Relaxed structures: CuMoO4

Films of CuMoO4 with (010) faces were cut to different thicknesses. Each has the bulk's composition, and bare surfaces. The in-plane lattice was held at the bulk's, and all atoms relaxed.

The (010) surface of CuMoO4 (P-1), 4.8 Å film, spin-polarized, not the ground state, relaxed in HSE06:
12
Lattice="4.8498 -0.1185 0 -1.0743 5.8781 0 0 0 17.1813" pbc="T T F"
O 0.311 2.676 6.297
O -0.168 5.649 6.684
Cu 3.84 3.731 7.037
Mo 1.143 1.44 7.235
O 2.824 1.965 7.218
O 2.639 4.507 8.285
O 0.604 1.539 8.897
Mo 2.1 4.606 9.946
O 0.42 4.081 9.963
Cu 4.253 2.197 10.145
O 3.412 0.397 10.498
O 2.933 3.37 10.884

The (010) surface of CuMoO4 (P-1), 4.8 Å film, spin-polarized, not the ground state, relaxed in PBEsol (doubtful):
12
Lattice="4.7002 0.0001 0 -0.9003 5.8006 0 0 0 17.1813" pbc="T T F"
O 0.475 2.672 6.362
O 0.101 5.55 6.795
Cu 3.898 3.76 7.175
Mo 1.253 1.419 7.362
O 2.962 1.984 7.416
O 2.581 4.63 8.132
O 0.71 1.442 9.049
O 0.328 4.088 9.766
Mo 2.038 4.652 9.82
Cu 4.093 2.311 10.007
O 3.19 0.522 10.387
O 2.816 3.399 10.819

The (010) surface of CuMoO4 (P-1), 4.8 Å film, spin-polarized, not the ground state, relaxed in r2SCAN:
12
Lattice="4.7456 -0.016 0 -0.9289 5.7998 0 0 0 17.1813" pbc="T T F"
O 0.491 2.684 6.32
O 0.031 5.549 6.767
Cu 3.91 3.753 7.105
Mo 1.262 1.423 7.308
O 2.979 1.904 7.319
O 2.584 4.498 8.199
O 0.718 1.558 8.983
O 0.323 4.152 9.862
Mo 2.04 4.633 9.873
Cu 4.138 2.287 10.077
O 3.27 0.507 10.414
O 2.811 3.373 10.861

The (010) surface of CuMoO4 (P-1), 9.7 Å film, spin-polarized, not the ground state, relaxed in HSE06:
24
Lattice="4.8498 -0.1185 0 -1.0743 5.8781 0 0 0 22.0166" pbc="T T F"
O 0.947 2.206 6.38
O 0.424 5.335 6.55
Cu -0.275 3.645 7.17
Mo 1.805 1.044 7.345
O 3.317 2.152 7.784
O 2.142 5.476 8.456
O 0.906 0.943 8.789
O 0.191 3.822 9.118
Cu 4.06 2.11 9.687
Mo 1.411 4.929 9.921
O 2.89 0.871 10.636
O 2.605 3.928 10.671
O 0.372 2.261 11.346
O 0.088 5.318 11.381
Mo 1.566 1.26 12.095
Cu 3.767 3.96 12.33
O 2.787 2.367 12.899
O 2.071 5.246 13.227
O 0.835 0.713 13.56
O -0.34 4.037 14.233
Mo 1.172 5.145 14.672
Cu 3.253 2.544 14.846
O 2.553 0.854 15.467
O 2.03 3.983 15.637

The (010) surface of CuMoO4 (P-1), 9.7 Å film, spin-polarized, not the ground state, relaxed in PBEsol:
24
Lattice="4.7002 0.0001 0 -0.9003 5.8006 0 0 0 22.0166" pbc="T T F"
O 0.838 2.223 6.419
O 0.372 5.275 6.573
Cu -0.298 3.6 7.182
Mo 1.698 1.03 7.403
O 3.161 2.255 7.859
O 2.201 5.466 8.374
O 0.797 0.925 8.886
O 0.268 3.781 9.121
Cu 3.96 2.204 9.699
Mo 1.472 4.909 9.892
O 2.835 0.92 10.624
O 2.686 3.874 10.636
O 0.35 2.333 11.381
O 0.201 5.288 11.392
Mo 1.564 1.298 12.124
Cu 3.776 4.003 12.318
O 2.768 2.426 12.895
O 2.239 5.282 13.131
O 0.836 0.741 13.643
O -0.125 3.952 14.157
Mo 1.339 5.177 14.613
Cu 3.334 2.607 14.834
O 2.664 0.932 15.444
O 2.198 3.984 15.598

The (010) surface of CuMoO4 (P-1), 9.7 Å film, spin-polarized, not the ground state, relaxed in r2SCAN:
24
Lattice="4.7456 -0.016 0 -0.9289 5.7998 0 0 0 22.0166" pbc="T T F"
O 0.858 2.223 6.395
O 0.415 5.27 6.545
Cu -0.317 3.62 7.181
Mo 1.731 1.045 7.364
O 3.209 2.231 7.828
O 2.228 5.429 8.384
O 0.85 0.915 8.844
O 0.251 3.781 9.112
Cu 3.991 2.193 9.701
Mo 1.478 4.903 9.886
O 2.866 0.908 10.624
O 2.672 3.879 10.652
O 0.372 2.314 11.364
O 0.178 5.284 11.393
Mo 1.566 1.289 12.13
Cu 3.799 3.983 12.315
O 2.793 2.412 12.905
O 2.194 5.278 13.172
O 0.817 0.763 13.633
O -0.165 3.962 14.188
Mo 1.314 5.148 14.653
Cu 3.361 2.573 14.836
O 2.629 0.923 15.471
O 2.187 3.969 15.622

The (010) surface of CuMoO4 (P-1), 14.5 Å film, spin-polarized, not the ground state, relaxed in HSE06:
36
Lattice="4.8498 -0.1185 0 -1.0743 5.8781 0 0 0 26.8518" pbc="T T F"
O 0.988 2.234 6.379
O 0.457 5.36 6.537
Cu -0.239 3.673 7.176
Mo 1.847 1.066 7.334
O 3.361 2.168 7.784
O 2.182 5.494 8.434
O 0.953 0.951 8.784
O 0.208 3.859 9.121
Cu 4.116 2.113 9.683
Mo 1.434 4.986 9.904
O 2.924 0.892 10.637
O 2.601 3.967 10.676
O 0.444 2.228 11.325
O 0.089 5.354 11.362
Mo 1.594 1.241 12.159
Cu 3.788 3.95 12.227
O 2.794 2.418 12.933
O 1.96 5.566 13.255
O 0.752 0.767 13.597
O -0.083 3.914 13.919
Cu 3.773 2.264 14.625
Mo 1.117 5.092 14.693
O 2.622 0.978 15.49
O 2.268 4.104 15.526
O 0.11 2.365 16.176
O -0.213 5.44 16.215
Mo 1.277 1.346 16.948
Cu 3.446 4.101 17.169
O 2.503 2.473 17.73
O 1.758 5.381 18.068
O 0.529 0.838 18.418
O -0.65 4.164 19.068
Mo 0.864 5.267 19.517
Cu 2.951 2.66 19.676
O 2.254 0.972 20.315
O 1.723 4.099 20.472

The (010) surface of CuMoO4 (P-1), 14.5 Å film, spin-polarized, not the ground state, relaxed in PBEsol:
36
Lattice="4.7002 0.0001 0 -0.9003 5.8006 0 0 0 26.8518" pbc="T T F"
O 0.88 2.17 6.413
O 0.428 5.223 6.557
Cu -0.246 3.554 7.192
Mo 1.751 0.979 7.386
O 3.205 2.207 7.868
O 2.241 5.423 8.368
O 0.852 0.851 8.871
O 0.261 3.767 9.128
Cu 4.005 2.151 9.698
Mo 1.458 4.925 9.88
O 2.85 0.9 10.64
O 2.639 3.878 10.663
O 0.403 2.236 11.337
O 0.161 5.293 11.377
Mo 1.588 1.25 12.189
Cu 3.746 3.99 12.219
O 2.756 2.477 12.966
O 2.069 5.558 13.189
O 0.713 0.785 13.663
O 0.026 3.865 13.885
Cu 3.736 2.352 14.633
Mo 1.193 5.092 14.663
O 2.621 1.05 15.475
O 2.379 4.107 15.515
O 0.143 2.464 16.189
O -0.068 5.443 16.212
Mo 1.323 1.418 16.972
Cu 3.477 4.191 17.154
O 2.521 2.575 17.724
O 1.93 5.492 17.981
O 0.541 0.919 18.484
O -0.424 4.136 18.983
Mo 1.031 5.363 19.466
Cu 3.027 2.789 19.66
O 2.354 1.12 20.295
O 1.902 4.172 20.439

The (010) surface of CuMoO4 (P-1), 14.5 Å film, spin-polarized, not the ground state, relaxed in r2SCAN:
36
Lattice="4.7456 -0.016 0 -0.9289 5.7998 0 0 0 26.8518" pbc="T T F"
O 0.868 2.245 6.386
O 0.419 5.289 6.532
Cu -0.31 3.641 7.181
Mo 1.741 1.063 7.348
O 3.22 2.245 7.826
O 2.232 5.445 8.366
O 0.863 0.925 8.83
O 0.235 3.813 9.109
Cu 4.008 2.198 9.697
Mo 1.463 4.951 9.87
O 2.867 0.927 10.625
O 2.633 3.906 10.653
O 0.402 2.276 11.339
O 0.142 5.319 11.365
Mo 1.569 1.275 12.178
Cu 3.761 4 12.229
O 2.771 2.464 12.954
O 2.069 5.525 13.204
O 0.718 0.804 13.648
O 0.016 3.864 13.898
Cu 3.772 2.313 14.623
Mo 1.217 5.054 14.674
O 2.644 1.01 15.487
O 2.385 4.053 15.513
O 0.154 2.423 16.198
O -0.08 5.402 16.227
Mo 1.323 1.378 16.982
Cu 3.524 4.115 17.155
O 2.552 2.515 17.743
O 1.924 5.403 18.022
O 0.555 0.884 18.486
O -0.433 4.084 19.026
Mo 1.046 5.265 19.504
Cu 3.097 2.688 19.671
O 2.368 1.04 20.32
O 1.919 4.084 20.466
